Relaxed structures: GeSe

In GeSe, one Ge atom in 16 was replaced by Be, Rh or Re. All runs used one cell of 32 atoms, in which the atoms and the lattice relaxed.

GeSe (Pnma), relaxed in rVV10:
{"group": "Pnma", "cell": {"a": 11.267, "b": 3.937, "c": 4.526}, "sites": [["Ge", "4c", 0.1266, 0.25, 0.1227], ["Se", "4c", 0.1457, 0.75, 0.5065]]}

Be substituting for Ge in GeSe (Pnma), 1 in 16, relaxed in rVV10:
32
Lattice="-0.0076 0 -9.0838 0.0038 -7.824 4.5419 -11.2655 0 -0.0095" pbc="T T T"
Se -1.659 -2.934 -6.87
Se -9.651 -0.865 -6.876
Ge -7.061 -0.99 -6.233
Ge -1.441 -0.963 -5.15
Ge -1.453 -4.886 -5.106
Se -7.318 -6.846 -4.569
Se -4.023 -4.887 -4.603
Se -4.008 -0.976 -4.592
Se -7.319 -2.933 -4.511
Ge -9.883 -2.977 -4.022
Be -9.107 -6.846 -3.367
Ge -4.229 -6.846 -2.857
Ge -4.218 -2.936 -2.854
Se -1.659 -6.846 -2.363
Se -9.647 -5.003 -2.334
Se -1.656 -2.934 -2.328
Se -9.666 -1.012 -2.251
Ge -7.057 -4.878 -1.691
Ge -7.116 -1.005 -1.74
Ge -1.438 -4.905 -0.608
Ge -1.449 -0.982 -0.564
Se -4.004 -4.892 -0.05
Se -4.019 -0.981 -0.061
Se -7.289 -6.846 0.038
Se -7.315 -2.935 0.031
Ge -9.879 -2.891 0.52
Ge -9.872 -6.846 0.565
Ge -4.219 -6.846 1.699
Ge -4.214 -2.932 1.688
Se -1.656 -6.846 2.231
Se -9.662 -4.856 2.291
Ge -7.112 -4.863 2.801

Be substituting for Ge in GeSe (Pnma), 1 in 16, relaxed in r2SCAN+rVV10:
32
Lattice="-0.0085 0 -9.1546 0.0043 -7.5519 4.5773 -11.0146 0 -0.0109" pbc="T T T"
Ge -4.146 -2.832 -7.413
Se -9.412 -0.873 -6.999
Se -1.657 -2.834 -6.828
Ge -6.904 -0.96 -6.33
Ge -1.408 -4.72 -5.121
Ge -1.403 -0.934 -5.137
Se -7.156 -6.608 -4.705
Se -7.183 -2.833 -4.639
Se -3.894 -4.717 -4.54
Se -3.895 -0.946 -4.54
Ge -9.673 -2.859 -4.084
Be -8.907 -6.608 -3.477
Ge -4.148 -6.608 -2.835
Ge -4.141 -2.832 -2.836
Se -9.408 -4.791 -2.422
Se -9.413 -0.963 -2.359
Se -1.659 -6.608 -2.265
Se -1.652 -2.83 -2.251
Ge -6.9 -4.704 -1.753
Ge -6.931 -0.973 -1.795
Ge -1.398 -4.73 -0.56
Ge -1.404 -0.943 -0.543
Se -7.159 -6.608 -0.064
Se -7.179 -2.83 -0.061
Se -3.89 -4.718 0.037
Se -3.89 -0.947 0.037
Ge -9.658 -6.608 0.521
Ge -9.669 -2.805 0.493
Ge -4.159 -6.608 1.737
Se -9.408 -4.701 2.219
Se -1.672 -6.608 2.324
Ge -6.927 -4.69 2.782

Rh substituting for Ge in GeSe (Pnma), 1 in 16, spin-polarized, relaxed in rVV10:
32
Lattice="0.0211 0 -9.3167 -0.0106 -7.7569 4.6584 -10.8369 0 0.0271" pbc="T T T"
Ge -4.019 -2.919 -7.55
Se -1.483 -3.006 -6.906
Se -9.353 -1.018 -6.939
Ge -6.786 -0.955 -6.553
Ge -6.833 -5.008 -6.22
Ge -0.978 -5.089 -5.278
Ge -1.197 -1.107 -5.143
Se -6.97 -2.905 -4.709
Se -3.773 -0.992 -4.696
Se -3.579 -4.883 -4.567
Se -7.772 -6.787 -4.527
Ge -9.506 -2.95 -4.105
Rh -10.27 -6.787 -3.668
Ge -3.999 -6.787 -2.906
Ge -4.03 -2.899 -2.892
Se -9.245 -0.979 -2.459
Se -9.363 -4.8 -2.28
Se -1.449 -6.787 -2.174
Se -1.493 -2.812 -2.247
Ge -6.797 -4.863 -1.895
Ge -6.844 -0.81 -1.561
Ge -0.989 -0.729 -0.619
Ge -1.207 -4.71 -0.484
Se -6.938 -6.787 -0.121
Se -6.98 -2.912 -0.05
Se -3.783 -4.825 -0.037
Se -3.589 -0.935 0.092
Ge -9.457 -6.787 0.453
Ge -9.516 -2.868 0.554
Ge -4.164 -6.787 1.679
Se -1.583 -6.787 2.195
Se -9.256 -4.839 2.199

Rh substituting for Ge in GeSe (Pnma), 1 in 16, spin-polarized, relaxed in r2SCAN+rVV10:
32
Lattice="-0.0039 0 -9.2938 0.002 -7.509 4.6469 -10.5806 0 -0.0015" pbc="T T T"
Ge -3.934 -2.846 -7.522
Se -9.137 -0.984 -6.978
Se -1.471 -2.924 -6.843
Ge -6.642 -0.941 -6.545
Ge -6.712 -4.849 -6.261
Ge -0.962 -4.933 -5.247
Ge -1.121 -1.064 -5.156
Se -6.863 -2.819 -4.756
Se -3.643 -0.96 -4.651
Se -7.636 -6.57 -4.626
Se -3.468 -4.72 -4.494
Ge -9.326 -2.874 -4.113
Rh -10.084 -6.57 -3.729
Ge -3.901 -6.57 -2.871
Ge -3.932 -2.785 -2.875
Se -9.042 -0.946 -2.525
Se -9.135 -4.648 -2.331
Se -1.424 -6.57 -2.175
Se -1.469 -2.708 -2.196
Ge -6.64 -4.691 -1.898
Ge -6.71 -0.783 -1.615
Ge -0.96 -0.699 -0.6
Ge -1.119 -4.567 -0.509
Se -6.797 -6.57 -0.172
Se -6.861 -2.813 -0.109
Se -3.641 -4.672 -0.004
Se -3.466 -0.912 0.153
Ge -9.253 -6.57 0.415
Ge -9.324 -2.758 0.534
Ge -4.057 -6.57 1.665
Se -9.04 -4.686 2.122
Se -1.555 -6.57 2.245

Re substituting for Ge in GeSe (Pnma), 1 in 16, spin-polarized, relaxed in rVV10:
32
Lattice="-0.5472 0 -8.562 0.2736 -7.8863 4.281 -11.5727 0 -0.6791" pbc="T T T"
Se -10.34 -0.839 -6.596
Ge -7.645 -0.95 -6.182
Se -10.3 -5.12 -6.139
Ge -7.565 -4.911 -6.119
Ge -1.928 -4.937 -5.35
Ge -1.859 -1.023 -5.333
Se -4.46 -0.974 -4.904
Se -4.537 -4.95 -4.817
Se -7.847 -6.901 -4.412
Se -7.691 -2.891 -4.399
Re -10.352 -6.901 -4.064
Ge -10.249 -2.938 -3.797
Ge -4.283 -6.901 -3.101
Ge -4.502 -2.926 -3.096
Se -1.426 -6.901 -2.872
Se -1.812 -2.947 -2.861
Se -10.066 -5.075 -2.315
Ge -7.371 -4.965 -1.901
Se -10.026 -0.795 -1.858
Ge -7.292 -1.004 -1.838
Ge -1.585 -4.892 -1.052
Ge -1.654 -0.978 -1.069
Se -4.187 -4.941 -0.623
Se -4.264 -0.965 -0.536
Se -7.395 -6.901 -0.11
Se -7.417 -3.024 -0.118
Ge -9.957 -6.901 0.436
Ge -9.975 -2.977 0.484
Ge -4.23 -6.901 1.15
Ge -4.228 -2.988 1.185
Se -1.562 -6.901 1.425
Se -1.538 -2.968 1.42
